Relaxed structures: Co3NiIn12

Hydrostatic pressure was applied to Co3NiIn12. The atoms and the lattice relaxed at each pressure.

Co3NiIn12 (Amm2), at 1.5 GPa, relaxed in r2SCAN (VASP):
{"group": "Amm2", "cell": {"a": 7.072, "b": 9.592, "c": 9.568}, "sites": [["Co", "2a", 0, 0, 0.8504], ["Co", "4e", 0.5, 0.1518, 0.5014], ["In", "4c", 0.2531, 0, 0.3504], ["In", "4c", 0.2614, 0, 0.6585], ["In", "4d", 0, 0.2471, 0.7458], ["In", "4e", 0.5, 0.2415, 0.2472], ["In", "8f", 0.2434, 0.1549, 0.9974], ["Ni", "2a", 0, 0, 0.1532]]}

Co3NiIn12 (Amm2), at 1.5 GPa, relaxed in PBEsol (VASP):
{"group": "Amm2", "cell": {"a": 6.993, "b": 9.533, "c": 9.512}, "sites": [["Co", "2a", 0, 0, 0.8529], ["Co", "4e", 0.5, 0.1492, 0.5016], ["In", "4c", 0.2491, 0, 0.3515], ["In", "4c", 0.2608, 0, 0.66], ["In", "4d", 0, 0.247, 0.7452], ["In", "4e", 0.5, 0.24, 0.2469], ["In", "8f", 0.2457, 0.1553, 0.9968], ["Ni", "2a", 0, 0, 0.1497]]}

Co3NiIn12 (Amm2), at 3 GPa, relaxed in r2SCAN (VASP):
{"group": "Amm2", "cell": {"a": 7.009, "b": 9.552, "c": 9.53}, "sites": [["Co", "2a", 0, 0, 0.8511], ["Co", "4e", 0.5, 0.1509, 0.5015], ["In", "4c", 0.2505, 0, 0.3515], ["In", "4c", 0.2614, 0, 0.6591], ["In", "4d", 0, 0.247, 0.7453], ["In", "4e", 0.5, 0.2404, 0.247], ["In", "8f", 0.2445, 0.1548, 0.9971], ["Ni", "2a", 0, 0, 0.1518]]}

Co3NiIn12 (Amm2), at 3 GPa, relaxed in PBEsol (VASP):
{"group": "Amm2", "cell": {"a": 6.935, "b": 9.492, "c": 9.476}, "sites": [["Co", "2a", 0, 0, 0.8534], ["Co", "4e", 0.5, 0.1486, 0.5017], ["In", "4c", 0.2463, 0, 0.3528], ["In", "4c", 0.2611, 0, 0.6608], ["In", "4d", 0, 0.2468, 0.7444], ["In", "4e", 0.5, 0.2385, 0.2466], ["In", "8f", 0.2467, 0.1551, 0.9963], ["Ni", "2a", 0, 0, 0.1487]]}

Co3NiIn12 (Amm2), at 6 GPa, relaxed in r2SCAN (VASP):
{"group": "Amm2", "cell": {"a": 6.891, "b": 9.483, "c": 9.472}, "sites": [["Co", "2a", 0, 0, 0.8522], ["Co", "4e", 0.5, 0.1494, 0.5017], ["In", "4c", 0.244, 0, 0.3545], ["In", "4c", 0.262, 0, 0.6608], ["In", "4d", 0, 0.2466, 0.7437], ["In", "4e", 0.5, 0.2371, 0.2463], ["In", "8f", 0.2467, 0.1545, 0.9961], ["Ni", "2a", 0, 0, 0.1493]]}

Co3NiIn12 (Amm2), at 6 GPa, relaxed in PBEsol (VASP):
{"group": "Amm2", "cell": {"a": 6.83, "b": 9.417, "c": 9.416}, "sites": [["Co", "2a", 0, 0, 0.8541], ["Co", "4e", 0.5, 0.1474, 0.502], ["In", "4c", 0.2398, 0, 0.3562], ["In", "4c", 0.2627, 0, 0.663], ["In", "4d", 0, 0.2462, 0.7423], ["In", "4e", 0.5, 0.2344, 0.2457], ["In", "8f", 0.2483, 0.155, 0.9951], ["Ni", "2a", 0, 0, 0.1469]]}
